Relaxed structures: CdSnS2

Sheets with different numbers of (0001) layers were taken from layered CdSnS2, stacked as in the bulk. Indices refer to the conventional cell of the ordered crystal (R3m). Each sheet stands free in vacuum, and its atoms and in-plane lattice relaxed.

CdSnS2 (R3m), relaxed in r2SCAN+D3(BJ) (VASP):
{"group": "R3m", "cell": {"a": 4.048, "c": 23.226}, "sites": [["Cd", "3a", 0, 0, 0.014], ["S", "3a", 0, 0, 0.166], ["S", "3a", 0, 0, 0.3766], ["Sn", "3a", 0, 0, 0.8857]]}

CdSnS2 (R3m), relaxed in rev-vdW-DF2 (VASP):
{"group": "R3m", "cell": {"a": 4.077, "c": 23.219}, "sites": [["Cd", "3a", 0, 0, 0.9855], ["S", "3a", 0, 0, 0.6224], ["S", "3a", 0, 0, 0.8352], ["Sn", "3a", 0, 0, 0.1146]]}

A sheet of CdSnS2 (R3m), 1 layer, unstable to distortion according to a learned potential, relaxed in r2SCAN+D3(BJ) (VASP):
4
Lattice="4.0731 0 0 -2.0365 3.5274 0 0 0 17.9401" pbc="T T F"
S 0 0 6.506
Sn 0 2.352 7.755
Cd 0 2.352 10.811
S 0 0 11.367

A sheet of CdSnS2 (R3m), 1 layer, unstable to distortion according to a learned potential, relaxed in rev-vdW-DF2 (VASP):
4
Lattice="4.0925 0 0 -2.0462 3.5442 0 0 0 17.9401" pbc="T T F"
S 0 0 6.487
Sn 0 2.363 7.749
Cd 0 2.363 10.806
S 0 0 11.397

A sheet of CdSnS2 (R3m), 2 layers, relaxed in r2SCAN+D3(BJ) (VASP):
8
Lattice="4.0896 0 0 -2.0448 3.5417 0 0 0 25.6793" pbc="T T F"
S 0 0 6.528
Sn 0 2.361 7.766
Cd 0 2.361 10.829
S 0 0 11.328
S 0 2.361 14.261
Sn 2.045 1.181 15.492
Cd 2.045 1.181 18.55
S 0 2.361 19.08

A sheet of CdSnS2 (R3m), 2 layers, relaxed in rev-vdW-DF2 (VASP):
8
Lattice="4.1062 0 0 -2.0531 3.5561 0 0 0 25.6793" pbc="T T F"
S 0 0 6.503
Sn 0 2.371 7.754
Cd 0 2.371 10.802
S 0 0 11.375
S 0 2.371 14.239
Sn 2.053 1.185 15.49
Cd 2.053 1.185 18.55
S 0 2.371 19.122

A sheet of CdSnS2 (R3m), 3 layers, relaxed in r2SCAN+D3(BJ) (VASP):
12
Lattice="4.0955 0 0 -2.0478 3.5468 0 0 0 33.4185" pbc="T T F"
S 0 0 6.553
Sn 0 2.365 7.788
Cd 0 2.365 10.857
S 0 0 11.345
S 0 2.365 14.278
Sn 2.048 1.182 15.504
Cd 2.048 1.182 18.564
S 0 2.365 19.053
S 2.048 1.182 21.981
Sn 0 0 23.208
Cd 0 0 26.267
S 2.048 1.182 26.788

A sheet of CdSnS2 (R3m), 3 layers, relaxed in rev-vdW-DF2 (VASP):
12
Lattice="4.1136 0 0 -2.0568 3.5625 0 0 0 33.4185" pbc="T T F"
S 0 0 6.562
Sn 0 2.375 7.808
Cd 0 2.375 10.851
S 0 0 11.41
S 0 2.375 14.251
Sn 2.057 1.187 15.494
Cd 2.057 1.187 18.536
S 0 2.375 19.096
S 2.057 1.187 21.942
Sn 0 0 23.187
Cd 0 0 26.245
S 2.057 1.187 26.805
